Relaxed structures: CrGa2AlO6

One point defect at a time was put into CrGa2AlO6: Al-on-Cr antisite; Ga vacancy (site 1 of 2); Ga vacancy (site 2 of 2). The perfect cell has 40 atoms. Its lattice was held, and the atoms relaxed.

CrGa2AlO6 (R3), spin-polarized, relaxed in r2SCAN:
{"group": "R3", "cell": {"a": 4.932, "c": 13.346}, "sites": [["Al", "3a", 0, 0, 0.7922], ["Cr", "3a", 0, 0, 0.2937], ["Ga", "3a", 0, 0, 0.4999], ["Ga", "3a", 0, 0, 0.9992], ["O", "9b", 0.0051, 0.704, 0.8886], ["O", "9b", 0.0139, 0.3178, 0.3916]]}

CrGa2AlO6 (R3), spin-polarized, relaxed in r2SCAN+rVV10:
{"group": "R3", "cell": {"a": 4.924, "c": 13.308}, "sites": [["Al", "3a", 0, 0, 0.7922], ["Cr", "3a", 0, 0, 0.2936], ["Ga", "3a", 0, 0, 0.5], ["Ga", "3a", 0, 0, 0.9993], ["O", "9b", 0.0053, 0.7041, 0.8886], ["O", "9b", 0.014, 0.3179, 0.3916]]}

A neutral Al-on-Cr antisite in CrGa2AlO6 (R3), 40-atom cell, spin-polarized, relaxed in r2SCAN:
{"group": "R3", "cell": {"a": 9.865, "c": 13.346}, "sites": [["Al", "3a", 0, 0, 0.2914], ["Al", "3a", 0, 0, 0.7919], ["Al", "9b", 0.1663, 0.8319, 0.1254], ["Cr", "9b", 0.0003, 0.5002, 0.2939], ["Ga", "3a", 0, 0, 0.4986], ["Ga", "3a", 0, 0, 0.9989], ["Ga", "9b", 0.0018, 0.5009, 0.9996], ["Ga", "9b", 0.1669, 0.3352, 0.834], ["O", "9b", 0.0139, 0.8395, 0.7248], ["O", "9b", 0.0155, 0.3408, 0.7259], ["O", "9b", 0.0182, 0.1766, 0.224], ["O", "9b", 0.0188, 0.6824, 0.2214], ["O", "9b", 0.1506, 0.0018, 0.8888], ["O", "9b", 0.1563, 0.1479, 0.3894], ["O", "9b", 0.1594, 0.6742, 0.725], ["O", "9b", 0.1637, 0.4802, 0.2218]]}

A neutral Al-on-Cr antisite in CrGa2AlO6 (R3), 40-atom cell, spin-polarized, relaxed in PBEsol:
{"group": "R3", "cell": {"a": 9.876, "c": 13.322}, "sites": [["Al", "3a", 0, 0, 0.2915], ["Al", "3a", 0, 0, 0.7918], ["Al", "9b", 0.1664, 0.8322, 0.1254], ["Cr", "9b", 0.0003, 0.5001, 0.2941], ["Ga", "3a", 0, 0, 0.4996], ["Ga", "3a", 0, 0, 0.9994], ["Ga", "9b", 0.0015, 0.5009, 0.0001], ["Ga", "9b", 0.1668, 0.3349, 0.8345], ["O", "9b", 0.0151, 0.8401, 0.7245], ["O", "9b", 0.0162, 0.3411, 0.7254], ["O", "9b", 0.0189, 0.1768, 0.2235], ["O", "9b", 0.0192, 0.6815, 0.2216], ["O", "9b", 0.1516, 0.0035, 0.8887], ["O", "9b", 0.1562, 0.1474, 0.3892], ["O", "9b", 0.159, 0.6747, 0.7245], ["O", "9b", 0.1624, 0.4799, 0.222]]}

A neutral Al-on-Cr antisite in CrGa2AlO6 (R3), 40-atom cell, spin-polarized, relaxed in r2SCAN+rVV10:
{"group": "R3", "cell": {"a": 9.848, "c": 13.308}, "sites": [["Al", "3a", 0, 0, 0.2913], ["Al", "3a", 0, 0, 0.7918], ["Al", "9b", 0.1663, 0.832, 0.1254], ["Cr", "9b", 0.0003, 0.5002, 0.2938], ["Ga", "3a", 0, 0, 0.4988], ["Ga", "3a", 0, 0, 0.999], ["Ga", "9b", 0.0018, 0.5009, 0.9998], ["Ga", "9b", 0.1669, 0.3352, 0.8341], ["O", "9b", 0.0139, 0.8396, 0.7248], ["O", "9b", 0.0155, 0.3409, 0.7259], ["O", "9b", 0.0183, 0.1766, 0.224], ["O", "9b", 0.0188, 0.6823, 0.2214], ["O", "9b", 0.1507, 0.002, 0.8888], ["O", "9b", 0.1563, 0.1479, 0.3894], ["O", "9b", 0.1594, 0.6742, 0.7249], ["O", "9b", 0.1636, 0.4802, 0.2219]]}

A neutral Ga vacancy (site 1 of 2) in CrGa2AlO6 (R3), 40-atom cell, spin-polarized, relaxed in r2SCAN:
{"group": "R3", "cell": {"a": 9.865, "c": 13.346}, "sites": [["Al", "3a", 0, 0, 0.7945], ["Al", "9b", 0.0007, 0.5036, 0.7911], ["Cr", "3a", 0, 0, 0.2949], ["Cr", "9b", 0.1751, 0.3535, 0.6282], ["Ga", "3a", 0, 0, 0.5046], ["Ga", "9b", 0.1679, 0.8303, 0.3339], ["Ga", "9b", 0.168, 0.3376, 0.8322], ["O", "9b", 0.0145, 0.3464, 0.722], ["O", "9b", 0.0156, 0.678, 0.2247], ["O", "9b", 0.0181, 0.8446, 0.7241], ["O", "9b", 0.0232, 0.1832, 0.2205], ["O", "9b", 0.1488, 0.683, 0.7247], ["O", "9b", 0.1568, 0.1522, 0.394], ["O", "9b", 0.1583, 0.4827, 0.2263], ["O", "9b", 0.1645, 0.0113, 0.8814]]}

A neutral Ga vacancy (site 1 of 2) in CrGa2AlO6 (R3), 40-atom cell, spin-polarized, relaxed in PBEsol:
{"group": "R3", "cell": {"a": 9.876, "c": 13.322}, "sites": [["Al", "3a", 0, 0, 0.7954], ["Al", "9b", 0.0005, 0.5034, 0.7912], ["Cr", "3a", 0, 0, 0.2952], ["Cr", "9b", 0.1752, 0.3526, 0.6288], ["Ga", "3a", 0, 0, 0.5059], ["Ga", "9b", 0.168, 0.3372, 0.8328], ["Ga", "9b", 0.1685, 0.8301, 0.3346], ["O", "9b", 0.0158, 0.3468, 0.7217], ["O", "9b", 0.0161, 0.6768, 0.2246], ["O", "9b", 0.0193, 0.8459, 0.7233], ["O", "9b", 0.0229, 0.1805, 0.2211], ["O", "9b", 0.1483, 0.6824, 0.7248], ["O", "9b", 0.1558, 0.1511, 0.3928], ["O", "9b", 0.1575, 0.4807, 0.2251], ["O", "9b", 0.1654, 0.0125, 0.8815]]}

A neutral Ga vacancy (site 1 of 2) in CrGa2AlO6 (R3), 40-atom cell, spin-polarized, relaxed in r2SCAN+rVV10:
{"group": "R3", "cell": {"a": 9.848, "c": 13.308}, "sites": [["Al", "3a", 0, 0, 0.7945], ["Al", "9b", 0.0009, 0.5036, 0.791], ["Cr", "3a", 0, 0, 0.2949], ["Cr", "9b", 0.1751, 0.3535, 0.6281], ["Ga", "3a", 0, 0, 0.5047], ["Ga", "9b", 0.1679, 0.8303, 0.334], ["Ga", "9b", 0.1681, 0.3377, 0.8323], ["O", "9b", 0.0145, 0.3464, 0.722], ["O", "9b", 0.0157, 0.678, 0.2247], ["O", "9b", 0.0184, 0.8447, 0.724], ["O", "9b", 0.0232, 0.1832, 0.2206], ["O", "9b", 0.1493, 0.6827, 0.7246], ["O", "9b", 0.1568, 0.1522, 0.3941], ["O", "9b", 0.1581, 0.4827, 0.2263], ["O", "9b", 0.1643, 0.0111, 0.8814]]}

A neutral Ga vacancy (site 2 of 2) in CrGa2AlO6 (R3), 40-atom cell, spin-polarized, relaxed in r2SCAN:
{"group": "R3", "cell": {"a": 9.865, "c": 13.346}, "sites": [["Al", "3a", 0, 0, 0.7915], ["Al", "9b", 0.1697, 0.8281, 0.1252], ["Cr", "3a", 0, 0, 0.3063], ["Cr", "9b", 0.0056, 0.5002, 0.2908], ["Ga", "3a", 0, 0, 0.0019], ["Ga", "9b", 0.0004, 0.4994, 0.0008], ["Ga", "9b", 0.1684, 0.3383, 0.8339], ["O", "9b", 0.0165, 0.8419, 0.7231], ["O", "9b", 0.0174, 0.342, 0.7264], ["O", "9b", 0.0195, 0.6758, 0.22], ["O", "9b", 0.0196, 0.1766, 0.2227], ["O", "9b", 0.1411, 0.463, 0.2264], ["O", "9b", 0.1518, 0.0031, 0.8891], ["O", "9b", 0.159, 0.6766, 0.7245], ["O", "9b", 0.1662, 0.1567, 0.3847]]}

A neutral Ga vacancy (site 2 of 2) in CrGa2AlO6 (R3), 40-atom cell, spin-polarized, relaxed in PBEsol:
{"group": "R3", "cell": {"a": 9.876, "c": 13.322}, "sites": [["Al", "3a", 0, 0, 0.7917], ["Al", "9b", 0.1702, 0.8277, 0.1254], ["Cr", "3a", 0, 0, 0.3055], ["Cr", "9b", 0.0049, 0.4993, 0.2912], ["Ga", "3a", 0, 0, 0.0031], ["Ga", "9b", 0.166, 0.3339, 0.3342], ["Ga", "9b", 0.1688, 0.3383, 0.8346], ["O", "9b", 0.0178, 0.8426, 0.7231], ["O", "9b", 0.0182, 0.3429, 0.7263], ["O", "9b", 0.0192, 0.1736, 0.2225], ["O", "9b", 0.0201, 0.6746, 0.2199], ["O", "9b", 0.1402, 0.462, 0.2266], ["O", "9b", 0.1526, 0.0042, 0.8894], ["O", "9b", 0.1576, 0.6762, 0.7241], ["O", "9b", 0.1644, 0.155, 0.3836]]}

A neutral Ga vacancy (site 2 of 2) in CrGa2AlO6 (R3), 40-atom cell, spin-polarized, relaxed in r2SCAN+rVV10:
{"group": "R3", "cell": {"a": 9.848, "c": 13.308}, "sites": [["Al", "3a", 0, 0, 0.7915], ["Al", "9b", 0.1698, 0.8281, 0.1252], ["Cr", "3a", 0, 0, 0.3062], ["Cr", "9b", 0.0057, 0.5003, 0.2907], ["Ga", "3a", 0, 0, 0.0021], ["Ga", "9b", 0.0003, 0.4992, 0.0009], ["Ga", "9b", 0.1684, 0.3382, 0.834], ["O", "9b", 0.0165, 0.8419, 0.7233], ["O", "9b", 0.0176, 0.3421, 0.7263], ["O", "9b", 0.0194, 0.6758, 0.2201], ["O", "9b", 0.0197, 0.1767, 0.2227], ["O", "9b", 0.1419, 0.4638, 0.2261], ["O", "9b", 0.152, 0.0033, 0.8891], ["O", "9b", 0.1588, 0.6764, 0.7244], ["O", "9b", 0.166, 0.1566, 0.3848]]}
